Relaxed structures: Ba2ScBiO6

In Ba2ScBiO6, every Sc atom was replaced by Al or La. Each began in the structure of Ba2ScBiO6, and the atoms and the lattice relaxed within its symmetry.

Ba2ScBiO6 (Fm-3m), relaxed in r2SCAN+rVV10 (our DFT code):
{"group": "Fm-3m", "cell": {"a": 8.354}, "sites": [["Ba", "8c", 0.25, 0.25, 0.25], ["Bi", "4a", 0, 0, 0], ["O", "24e", 0, 0, 0.25], ["Sc", "4b", 0, 0, 0.5]]}

Ba2ScBiO6 (Fm-3m), relaxed in rMS-RPBEl (VASP):
{"group": "Fm-3m", "cell": {"a": 8.485}, "sites": [["Ba", "8c", 0.25, 0.25, 0.25], ["Bi", "4a", 0, 0, 0], ["O", "24e", 0, 0, 0.2501], ["Sc", "4b", 0, 0, 0.5]]}

Ba2AlBiO6 (Fm-3m), relaxed in WC (GPAW):
{"group": "Fm-3m", "cell": {"a": 8.125}, "sites": [["Al", "4b", 0, 0, 0.5], ["Ba", "8c", 0.25, 0.25, 0.25], ["Bi", "4a", 0, 0, 0], ["O", "24e", 0, 0, 0.2598]]}

Ba2AlBiO6 (Fm-3m), relaxed in rMS-RPBEl (VASP):
{"group": "Fm-3m", "cell": {"a": 8.221}, "sites": [["Al", "4b", 0, 0, 0.5], ["Ba", "8c", 0.25, 0.25, 0.25], ["Bi", "4a", 0, 0, 0], ["O", "24e", 0, 0, 0.2603]]}

Ba2LaBiO6 (Fm-3m), unstable to distortion according to a learned potential, relaxed in WC (GPAW):
{"group": "Fm-3m", "cell": {"a": 8.809}, "sites": [["Ba", "8c", 0.25, 0.25, 0.25], ["Bi", "4a", 0, 0, 0], ["La", "4b", 0, 0, 0.5], ["O", "24e", 0, 0, 0.2376]]}

Ba2LaBiO6 (Fm-3m), unstable to distortion according to a learned potential, relaxed in r2SCAN+rVV10 (our DFT code):
{"group": "Fm-3m", "cell": {"a": 8.811}, "sites": [["Ba", "8c", 0.25, 0.25, 0.25], ["Bi", "4a", 0, 0, 0], ["La", "4b", 0, 0, 0.5], ["O", "24e", 0, 0, 0.2366]]}

Ba2LaBiO6 (Fm-3m), unstable to distortion according to a learned potential, relaxed in rMS-RPBEl (VASP):
{"group": "Fm-3m", "cell": {"a": 8.921}, "sites": [["Ba", "8c", 0.25, 0.25, 0.25], ["Bi", "4a", 0, 0, 0], ["La", "4b", 0, 0, 0.5], ["O", "24e", 0, 0, 0.238]]}

Ba2AlBiO6 (Fm-3m), held on the lattice of Ba2ScBiO6, relaxed in r2SCAN (our DFT code):
{"group": "Fm-3m", "cell": {"a": 8.383}, "sites": [["Al", "4b", 0, 0, 0.5], ["Ba", "8c", 0.25, 0.25, 0.25], ["Bi", "4a", 0, 0, 0], ["O", "24e", 0, 0, 0.259]]}

Ba2AlBiO6 (Fm-3m), held on the lattice of Ba2ScBiO6, relaxed in PBEsol (our DFT code):
{"group": "Fm-3m", "cell": {"a": 8.344}, "sites": [["Al", "4b", 0, 0, 0.5], ["Ba", "8c", 0.25, 0.25, 0.25], ["Bi", "4a", 0, 0, 0], ["O", "24e", 0, 0, 0.2596]]}

Ba2AlBiO6 (Fm-3m), held on the lattice of Ba2ScBiO6, relaxed in WC (GPAW):
{"group": "Fm-3m", "cell": {"a": 8.355}, "sites": [["Al", "4b", 0, 0, 0.5], ["Ba", "8c", 0.25, 0.25, 0.25], ["Bi", "4a", 0, 0, 0], ["O", "24e", 0, 0, 0.2592]]}

Ba2AlBiO6 (Fm-3m), held on the lattice of Ba2ScBiO6, relaxed in r2SCAN+rVV10 (our DFT code):
{"group": "Fm-3m", "cell": {"a": 8.354}, "sites": [["Al", "4b", 0, 0, 0.5], ["Ba", "8c", 0.25, 0.25, 0.25], ["Bi", "4a", 0, 0, 0], ["O", "24e", 0, 0, 0.259]]}

Ba2AlBiO6 (Fm-3m), held on the lattice of Ba2ScBiO6, relaxed in rMS-RPBEl (VASP):
{"group": "Fm-3m", "cell": {"a": 8.485}, "sites": [["Al", "4b", 0, 0, 0.5], ["Ba", "8c", 0.25, 0.25, 0.25], ["Bi", "4a", 0, 0, 0], ["O", "24e", 0, 0, 0.2598]]}
